Relaxed structures: KMo3Se3

One point defect at a time was put into KMo3Se3: K vacancy; Mo vacancy. The perfect cell has 28 atoms. Its lattice was held, and the atoms relaxed.

KMo3Se3 (P63/m), relaxed in r2SCAN (our DFT code):
{"group": "P6_3/m", "cell": {"a": 9.188, "c": 4.492}, "sites": [["K", "2d", "1/3", "2/3", 0.75], ["Mo", "6h", 0.0315, 0.179, 0.75], ["Se", "6h", 0.0639, 0.3583, 0.25]]}

KMo3Se3 (P63/m), relaxed in PBEsol (our DFT code):
{"group": "P6_3/m", "cell": {"a": 9.044, "c": 4.467}, "sites": [["K", "2c", "1/3", "2/3", 0.25], ["Mo", "6h", 0.0311, 0.8492, 0.25], ["Se", "6h", 0.0619, 0.7027, 0.75]]}

KMo3Se3 (P63/m), relaxed in r2SCAN+D3(BJ)-ATM (our DFT code):
{"group": "P6_3/m", "cell": {"a": 9.049, "c": 4.481}, "sites": [["K", "2c", "1/3", "2/3", 0.25], ["Mo", "6h", 0.0324, 0.8506, 0.25], ["Se", "6h", 0.0657, 0.7022, 0.75]]}

KMo3Se3 (P63/m), relaxed in LDA (CP2K):
{"group": "P6_3/m", "cell": {"a": 8.858, "c": 4.443}, "sites": [["K", "2d", "1/3", "2/3", 0.75], ["Mo", "6h", 0.0327, 0.1853, 0.75], ["Se", "6h", 0.0656, 0.3679, 0.25]]}

A neutral K vacancy in KMo3Se3 (P63/m), 28-atom cell, relaxed in r2SCAN (our DFT code):
{"group": "P-6", "cell": {"a": 9.188, "c": 8.984}, "sites": [["K", "1e", "2/3", "1/3", 0], ["K", "2h", "1/3", "2/3", 0.2521], ["Mo", "3j", 0.179, 0.1472, 0], ["Mo", "3k", 0.18, 0.1468, 0.5], ["Mo", "6l", 0.0324, 0.1789, 0.2502], ["Se", "3j", 0.0646, 0.3583, 0], ["Se", "3k", 0.0657, 0.3572, 0.5], ["Se", "6l", 0.3571, 0.2921, 0.2496]]}

A neutral K vacancy in KMo3Se3 (P63/m), 28-atom cell, relaxed in PBEsol (our DFT code):
{"group": "P-6", "cell": {"a": 9.044, "c": 8.935}, "sites": [["K", "1f", "2/3", "1/3", 0.5], ["K", "2h", "1/3", "2/3", 0.2475], ["Mo", "3j", 0.1824, 0.0319, 0], ["Mo", "3k", 0.1816, 0.031, 0.5], ["Mo", "6l", 0.0315, 0.85, 0.2498], ["Se", "3j", 0.0619, 0.704, 0], ["Se", "3k", 0.0621, 0.7029, 0.5], ["Se", "6l", 0.3584, 0.0626, 0.2501]]}

A neutral K vacancy in KMo3Se3 (P63/m), 28-atom cell, relaxed in r2SCAN+D3(BJ)-ATM (our DFT code):
{"group": "P-6", "cell": {"a": 9.049, "c": 8.962}, "sites": [["K", "1f", "2/3", "1/3", 0.5], ["K", "2h", "1/3", "2/3", 0.248], ["Mo", "3j", 0.1829, 0.0341, 0], ["Mo", "3k", 0.1818, 0.0329, 0.5], ["Mo", "6l", 0.0335, 0.8517, 0.2497], ["Se", "3j", 0.0669, 0.7045, 0], ["Se", "3k", 0.0668, 0.7032, 0.5], ["Se", "6l", 0.3628, 0.0675, 0.2501]]}

A neutral K vacancy in KMo3Se3 (P63/m), 28-atom cell, relaxed in LDA (CP2K):
{"group": "P-6", "cell": {"a": 8.858, "c": 8.886}, "sites": [["K", "1e", "2/3", "1/3", 0], ["K", "2h", "1/3", "2/3", 0.2525], ["Mo", "3j", 0.1853, 0.1521, 0], ["Mo", "3k", 0.1864, 0.1521, 0.5], ["Mo", "6l", 0.0339, 0.1853, 0.2502], ["Se", "3j", 0.0669, 0.3683, 0], ["Se", "3k", 0.0661, 0.3669, 0.5], ["Se", "6l", 0.3678, 0.2999, 0.2501]]}

A neutral Mo vacancy in KMo3Se3 (P63/m), 28-atom cell, relaxed in r2SCAN (our DFT code):
27
Lattice="0 0 8.9837 9.1877 0 0 -4.5938 7.9567 0" pbc="T T T"
Se 3.004 0.49 1.026
Se 7.274 2.328 1.07
Mo -3.58 6.783 1.059
Mo 3.075 7.701 1.106
Mo 0.572 1.296 1.236
Se 3.553 5.127 1.171
K 0.004 5.273 1.179
Mo 8.125 1.264 3.369
K 4.375 2.604 3.369
Se 0.958 2.871 3.369
Se -2.691 5.747 3.369
Mo 4.176 6.807 3.369
Se 1.588 7.474 3.369
Mo 0.572 1.296 5.502
Se 3.553 5.127 5.567
K 0.004 5.273 5.559
Mo 3.075 7.701 5.631
Se 3.004 0.49 5.712
Se 7.274 2.328 5.668
Mo -3.58 6.783 5.679
Mo 1.54 0.257 7.861
Mo 8.258 1.174 7.861
K 4.547 2.622 7.861
Se 1.074 2.828 7.861
Se -2.642 5.596 7.861
Mo 4.058 6.48 7.861
Se 1.615 7.427 7.861

A neutral Mo vacancy in KMo3Se3 (P63/m), 28-atom cell, relaxed in PBEsol (our DFT code):
27
Lattice="0 0 8.935 9.0437 0 0 -4.5218 7.8321 0" pbc="T T T"
Se 2.982 0.466 1.026
Se 7.166 2.315 1.06
Mo -3.516 6.651 1.057
Mo 2.996 7.584 1.105
Mo 0.579 1.295 1.224
Se 3.473 5.039 1.174
K 0.006 5.188 1.174
Mo 7.987 1.272 3.351
K 4.317 2.568 3.351
Se 0.968 2.838 3.351
Se -2.64 5.645 3.351
Mo 4.1 6.685 3.351
Se 1.54 7.373 3.351
Mo 0.579 1.295 5.477
Se 3.473 5.039 5.527
K 0.006 5.188 5.528
Se 7.166 2.315 5.642
Mo -3.516 6.651 5.644
Mo 2.996 7.584 5.596
Se 2.982 0.466 5.675
Mo 1.544 0.243 7.818
Mo 8.116 1.176 7.818
K 4.479 2.577 7.818
Se 1.08 2.787 7.818
Se -2.606 5.483 7.818
Mo 3.977 6.358 7.818
Se 1.57 7.326 7.818

A neutral Mo vacancy in KMo3Se3 (P63/m), 28-atom cell, relaxed in r2SCAN+D3(BJ)-ATM (our DFT code):
27
Lattice="0 0 8.9624 9.049 0 0 -4.5245 7.8367 0" pbc="T T T"
Se 2.997 0.492 1.029
Se 7.133 2.322 1.068
Mo -3.511 6.665 1.057
Mo 3.005 7.579 1.105
Mo 0.57 1.295 1.234
Se 3.489 5.011 1.17
K 0.006 5.194 1.169
Mo 7.984 1.262 3.361
K 4.331 2.566 3.361
Se 0.958 2.861 3.361
Se -2.621 5.632 3.361
Mo 4.108 6.687 3.361
Se 1.523 7.351 3.361
Mo 0.57 1.295 5.488
Se 3.489 5.011 5.552
K 0.006 5.194 5.553
Mo 3.005 7.579 5.617
Se 2.997 0.492 5.693
Se 7.133 2.322 5.654
Mo -3.511 6.665 5.664
Mo 1.537 0.259 7.842
Mo 8.117 1.171 7.842
K 4.489 2.591 7.842
Se 1.067 2.825 7.842
Se -2.572 5.484 7.842
Mo 3.99 6.36 7.842
Se 1.551 7.303 7.842

A neutral Mo vacancy in KMo3Se3 (P63/m), 28-atom cell, relaxed in LDA (CP2K):
27
Lattice="0 0 8.8859 8.8578 0 0 -4.4289 7.6711 0" pbc="T T T"
Se 2.978 0.484 1.03
Se 6.962 2.308 1.053
Mo -3.421 6.502 1.054
Mo 2.91 7.417 1.098
Mo 0.57 1.293 1.222
Se 3.394 4.873 1.169
K 0.009 5.078 1.161
Mo 7.798 1.262 3.332
K 4.234 2.513 3.332
Se 0.957 2.838 3.332
Se -2.535 5.486 3.332
Mo 4.019 6.526 3.332
Se 1.448 7.198 3.332
Mo 0.57 1.293 5.442
Se 3.394 4.873 5.495
K 0.009 5.078 5.503
Se 2.978 0.484 5.634
Se 6.962 2.308 5.611
Mo -3.421 6.502 5.61
Mo 2.91 7.417 5.566
Mo 1.537 0.253 7.775
Mo 7.93 1.166 7.775
K 4.393 2.53 7.775
Se 1.066 2.796 7.775
Se -2.497 5.332 7.775
Mo 3.897 6.203 7.775
Se 1.479 7.145 7.775
